Relaxed structures: AlN

One point defect at a time was put into AlN: N vacancy; Al-on-N antisite; Al vacancy. The perfect cell has 32 atoms. Its lattice was held, and the atoms relaxed.

A neutral N vacancy in AlN (F-43m), 32-atom cell, spin-polarized, relaxed in PBE (VASP):
{"group": "I-43m", "cell": {"a": 8.802}, "sites": [["Al", "8c", 0.1259, 0.1259, 0.8741], ["Al", "24g", 0.1242, 0.1242, 0.3748], ["N", "6b", 0, 0, 0.5], ["N", "24g", 0.0001, 0.25, 0.25]]}

A neutral Al-on-N antisite in AlN (F-43m), 32-atom cell, spin-polarized, relaxed in PBE (VASP):
{"group": "I-43m", "cell": {"a": 8.802}, "sites": [["Al", "2a", 0, 0, 0], ["Al", "8c", 0.1512, 0.1512, 0.8488], ["Al", "24g", 0.1198, 0.1198, 0.3729], ["N", "6b", 0, 0, 0.5], ["N", "24g", 0.0005, 0.2581, 0.7419]]}

A neutral Al vacancy in AlN (F-43m), 32-atom cell, spin-polarized, relaxed in PBE (VASP):
{"group": "I-43m", "cell": {"a": 8.802}, "sites": [["Al", "6b", 0, 0, 0.5], ["Al", "24g", 0.0031, 0.2508, 0.7492], ["N", "8c", 0.1391, 0.1391, 0.1391], ["N", "24g", 0.1242, 0.3753, 0.3753]]}
